Relaxed structures: MgAu2Sn

Films of MgAu2Sn with (110) faces were cut to different thicknesses. Each has the bulk's composition, and bare surfaces. The in-plane lattice was held at the bulk's, and all atoms relaxed.

MgAu2Sn (Fm-3m), relaxed in PBEsol:
{"group": "Fm-3m", "cell": {"a": 6.729}, "sites": [["Au", "8c", 0.25, 0.25, 0.25], ["Mg", "4a", 0, 0, 0], ["Sn", "4b", 0, 0, 0.5]]}

The (110) surface of MgAu2Sn (Fm-3m), 4.8 Å film, relaxed in r2SCAN:
8
Lattice="4.7856 0 0 0 6.7679 0 0 0 15.3791" pbc="T T F"
Sn 2.393 0 6.283
Au 0 1.821 6.622
Mg 2.393 3.384 6.614
Au 0 4.947 6.622
Mg 0 0 8.765
Au 2.393 1.563 8.757
Au 2.393 5.205 8.757
Sn 0 3.384 9.097

The (110) surface of MgAu2Sn (Fm-3m), 4.8 Å film, relaxed in PBEsol:
8
Lattice="4.7582 0 0 0 6.7291 0 0 0 15.3791" pbc="T T F"
Sn 2.379 0 6.299
Au 0 1.785 6.645
Mg 2.379 3.365 6.566
Au 0 4.944 6.645
Au 2.379 1.58 8.734
Au 2.379 5.149 8.734
Mg 0 0 8.813
Sn 0 3.365 9.08

The (110) surface of MgAu2Sn (Fm-3m), 7.1 Å film, relaxed in r2SCAN:
12
Lattice="4.7856 0 0 0 6.7679 0 0 0 17.7582" pbc="T T F"
Sn 2.393 0 6.196
Au 0 1.689 6.596
Au 0 5.079 6.596
Mg 2.393 3.384 6.657
Mg 0 0 8.879
Au 2.393 1.465 8.879
Sn 0 3.384 8.879
Au 2.393 5.303 8.879
Mg 2.393 3.384 11.101
Au 0 1.689 11.162
Au 0 5.079 11.162
Sn 2.393 0 11.562

The (110) surface of MgAu2Sn (Fm-3m), 7.1 Å film, relaxed in PBEsol:
12
Lattice="4.7582 0 0 0 6.7291 0 0 0 17.7582" pbc="T T F"
Sn 2.379 0 6.229
Au 0 1.66 6.609
Mg 2.379 3.365 6.644
Au 0 5.069 6.609
Mg 0 0 8.879
Au 2.379 1.472 8.879
Sn 0 3.365 8.879
Au 2.379 5.257 8.879
Au 0 1.66 11.149
Mg 2.379 3.365 11.114
Au 0 5.069 11.149
Sn 2.379 0 11.53

The (110) surface of MgAu2Sn (Fm-3m), 9.5 Å film, relaxed in r2SCAN:
16
Lattice="4.7856 0 0 0 6.7679 0 0 0 20.1373" pbc="T T F"
Sn 2.393 0 6.438
Au 0 1.862 6.518
Mg 2.393 3.384 6.457
Au 0 4.906 6.518
Mg 0 0 8.75
Au 2.393 1.721 8.831
Au 2.393 5.047 8.831
Sn 0 3.384 9.004
Sn 2.393 0 11.133
Au 0 1.663 11.307
Au 0 5.105 11.307
Mg 2.393 3.384 11.387
Au 2.393 1.522 13.619
Au 2.393 5.246 13.619
Mg 0 0 13.68
Sn 0 3.384 13.699

The (110) surface of MgAu2Sn (Fm-3m), 9.5 Å film, relaxed in PBEsol:
16
Lattice="4.7582 0 0 0 6.7291 0 0 0 20.1373" pbc="T T F"
Sn 2.379 0 6.447
Mg 2.379 3.365 6.467
Au 0 1.82 6.568
Au 0 4.909 6.568
Mg 0 0 8.8
Au 2.379 1.706 8.83
Au 2.379 5.023 8.83
Sn 0 3.365 9.001
Sn 2.379 0 11.136
Au 0 1.658 11.307
Mg 2.379 3.365 11.338
Au 0 5.071 11.307
Au 2.379 1.544 13.569
Au 2.379 5.185 13.569
Mg 0 0 13.671
Sn 0 3.365 13.69
